Computed properties of CoIrPAs (Pmm2)

This crystal was built from CoNiPAs (Pmm2; itself made from NiAs by substitution) by replacing Ni by Ir.

Method
The geometry is from r2SCAN (VASP, 450 eV cutoff) under symmetry constraints. Values from PBEsol (VASP) and the machine-learned potential MACE-MPA-0 follow a separate relaxation.

Computing times, on virtual CPUs of a shared Intel Xeon server
Method | k-points | One run
r2SCAN (VASP) | 10×7×6 | 4.6 min on 2 CPUs
PBEsol (VASP) | 10×7×6 | 2.3 min on 1 CPU
TPSS (VASP) | 10×7×6 | 6.9 min on 2 CPUs
MACE-MPA-0 | n/a | under 1 s on 1 CPU
One run is the wall time to compute the 8-atom cell from scratch, at fixed geometry with those k-points, plus any analysis of its bands, orbitals and charges, which differs between methods.

A machine-learned potential finds that this structure, once disturbed, distorts and gains at least 83 meV per atom. The properties listed below are for a state with no moment on Co. The formation energy's elemental references include orthorhombic P. The density of states is a broadened average over interpolated bands, and can be 20% or more from the value at the Fermi level itself.

Structure
The crystal is orthorhombic (Pmm2). Its primitive cell in POSCAR format:
CoIrPAs
1.0
3.5205 0 0
0 5.3489 0
0 0 6.0595
P Co Ir As
2 2 2 2
Direct
0.5 0 0.1519
0 0 0.6798
0 0.772 0.9999
0 0.228 0.9999
0.5 0.7588 0.501
0.5 0.2412 0.501
0 0.5 0.3136
0.5 0.5 0.853

Properties
Method | Formation energy (eV/atom) | Volume per atom (Å³) | Density of states at E_F (states/eV per atom)
r2SCAN | −0.236 | 14.26 | 0.56
PBEsol | −0.290 | 14.04 | 0.59
MACE-MPA-0 | −0.239 | 14.63 | n/a

It has no band gap in r2SCAN, and the states at the Fermi level are mainly Co d and Ir d.

Stability
At 0 K, MACE-MPA-0 finds it unstable, with imaginary vibration at the zone centre (down to 121i cm⁻¹).